Relaxed structures: In2Ga4BP7

One point defect at a time was put into In2Ga4BP7: P vacancy (site 5 of 7); Ga-on-In antisite (site 1 of 2). The perfect cell has 28 atoms. Its lattice was held, and the atoms relaxed.

In2Ga4BP7 (Cm), relaxed in r2SCAN:
{"group": "Cm", "cell": {"a": 27.537, "b": 3.836, "c": 5.488, "beta": 101.38}, "sites": [["B", "2a", 0.0032, 0, 0.9817], ["Ga", "2a", 0.0674, 0.5, 0.5598], ["Ga", "2a", 0.1347, 0, 0.1353], ["Ga", "2a", 0.2111, 0.5, 0.7142], ["Ga", "2a", 0.3632, 0.5, 0.8714], ["In", "2a", 0.2822, 0, 0.2866], ["In", "2a", 0.4375, 0, 0.4343], ["P", "2a", 0.0061, 0.5, 0.1862], ["P", "2a", 0.0618, 0, 0.8163], ["P", "2a", 0.1401, 0.5, 0.3917], ["P", "2a", 0.2051, 0, 0.9522], ["P", "2a", 0.2872, 0.5, 0.5786], ["P", "2a", 0.3595, 0, 0.1093], ["P", "2a", 0.4402, 0.5, 0.7325]]}

In2Ga4BP7 (started in Cm), relaxed in PBEsol (doubtful: it relaxed to a cell whose proportions differ from the given one's by over 8%):
28
Lattice="-1.077 3.8172 5.3587 1.077 3.8172 -5.3587 -13.7224 -1.9086 0.002" pbc="T T T"
B 0.969 3.817 -5.27
P -0.806 3.817 -4.374
P -11.302 1.908 -3.926
P -7.266 1.909 -3.103
Ga -1.239 1.909 -3
In -11.552 0 -2.324
In -11.552 3.817 -2.324
P -3.421 1.909 -2.102
In -7.434 3.817 -1.531
P 0.027 1.909 -0.98
P 0.027 5.726 -0.98
Ga -3.541 3.817 -0.723
P -9.752 0 -0.59
P -9.752 3.817 -0.59
B -0.108 3.817 0.089
P -5.675 0 0.255
P -5.675 3.817 0.255
Ga -10.118 1.908 0.692
Ga -10.118 5.726 0.692
P -1.883 3.817 0.985
P -12.379 1.908 1.433
Ga -6.107 1.909 1.534
Ga -6.107 5.726 1.534
P -8.343 1.909 2.256
Ga -2.316 1.909 2.359
P -4.498 1.909 3.257
In -8.511 3.817 3.827
Ga -4.619 3.817 4.635

A neutral P vacancy (site 5 of 7) in In2Ga4BP7 (Cm), 28-atom cell, relaxed in r2SCAN:
27
Lattice="-1.0813 3.8362 5.3809 1.0813 3.8362 -5.3809 -13.7687 -1.9181 0.0036" pbc="T T T"
Ga -9.078 1.96 -4.686
P -0.74 3.856 -4.461
P -11.337 2.056 -3.892
P -7.277 1.941 -3.136
P -3.382 1.918 -2.173
In -12.185 3.84 -2.087
In -7.646 3.831 -1.537
P 0.1 1.92 -1.014
Ga -3.567 3.817 -0.763
P -9.766 0.004 -0.64
P -10.048 3.835 -0.592
P -5.65 0.007 0.221
B -0.057 0.425 0.242
B -0.074 3.411 0.245
P -5.747 3.825 0.205
Ga -10.142 1.88 0.708
P -1.848 3.81 0.921
P -12.427 1.789 1.49
Ga -6.028 1.909 1.545
Ga -6.105 5.761 1.499
P -8.315 1.895 2.265
Ga -2.255 5.754 2.319
Ga -2.134 1.911 2.381
In -12.625 3.843 2.948
P -4.355 1.913 3.29
In -8.513 3.843 3.806
Ga -4.59 3.852 4.615

A neutral P vacancy (site 5 of 7) in In2Ga4BP7 (Cm), 28-atom cell, relaxed in PBEsol (doubtful: it relaxed to a cell whose proportions differ from the given one's by over 8%):
27
Lattice="-1.077 3.8172 5.3587 1.077 3.8172 -5.3587 -13.7224 -1.9086 0.002" pbc="T T T"
Ga -9.054 1.956 -4.66
P -0.72 3.83 -4.453
P -11.301 2.074 -3.861
P -7.255 1.936 -3.123
P -3.363 1.909 -2.172
In -12.185 3.824 -2.03
In -7.634 3.811 -1.52
P 0.109 1.911 -1.015
Ga -3.553 3.794 -0.759
P -9.732 0.004 -0.646
P -10.03 3.815 -0.584
B -13.76 -1.503 0.223
P -5.624 0.008 0.216
B -0.06 3.409 0.225
P -5.733 3.805 0.202
Ga -10.116 1.865 0.714
P -1.828 3.795 0.908
P -12.391 1.757 1.496
Ga -6.014 1.897 1.541
Ga -6.086 5.734 1.494
P -8.291 1.881 2.258
Ga -2.138 1.899 2.35
Ga -2.233 5.725 2.304
In -12.579 3.826 2.921
P -4.342 1.902 3.272
In -8.48 3.825 3.792
Ga -4.564 3.835 4.593

A neutral Ga-on-In antisite (site 1 of 2) in In2Ga4BP7 (Cm), 28-atom cell, relaxed in r2SCAN:
28
Lattice="-1.0813 3.8362 5.3809 1.0813 3.8362 -5.3809 -13.7687 -1.9181 0.0036" pbc="T T T"
B 1.012 3.878 -5.26
P -0.797 3.833 -4.398
P -11.342 2.003 -3.844
P -7.298 1.91 -3.128
Ga -1.236 1.917 -3.009
In -11.569 0 -2.329
Ga -11.592 3.836 -2.339
P -3.431 1.915 -2.117
In -7.548 3.837 -1.558
P 0.051 1.918 -0.986
P 0.158 5.755 -1.03
P -9.923 3.837 -0.661
Ga -3.574 3.837 -0.737
P -9.78 0 -0.578
B -0.077 3.794 0.118
P -5.736 3.837 0.225
P -5.691 -0.001 0.255
Ga -10.174 1.917 0.693
Ga -10.176 5.755 0.692
P -1.891 3.839 0.977
P -12.428 1.833 1.535
Ga -6.113 1.922 1.533
Ga -6.128 5.75 1.531
P -8.371 1.926 2.253
Ga -2.286 1.919 2.377
P -4.489 1.921 3.267
In -8.54 3.836 3.84
Ga -4.631 3.836 4.652

A neutral Ga-on-In antisite (site 1 of 2) in In2Ga4BP7 (Cm), 28-atom cell, relaxed in PBEsol (doubtful: it relaxed to a cell whose proportions differ from the given one's by over 8%):
28
Lattice="-1.077 3.8172 5.3587 1.077 3.8172 -5.3587 -13.7224 -1.9086 0.002" pbc="T T T"
B 1.011 3.847 -5.249
P -0.782 3.813 -4.379
P -11.314 1.991 -3.834
P -7.28 1.9 -3.118
Ga -1.224 1.907 -2.996
In -11.538 0 -2.319
Ga -11.566 3.817 -2.332
P -3.416 1.905 -2.112
In -7.524 3.818 -1.55
P 0.046 1.908 -0.968
P 0.152 5.727 -1.005
P -9.893 3.817 -0.665
Ga -3.554 3.818 -0.733
P -9.747 0 -0.58
B -0.074 3.786 0.107
P -5.714 3.819 0.219
P -5.666 -0.001 0.252
Ga -10.149 1.91 0.691
Ga -10.151 5.725 0.69
P -1.873 3.821 0.972
P -12.397 1.826 1.523
Ga -6.096 1.913 1.527
Ga -6.112 5.721 1.526
P -8.348 1.917 2.24
Ga -2.268 1.91 2.367
P -4.468 1.912 3.249
In -8.507 3.817 3.828
Ga -4.604 3.817 4.635
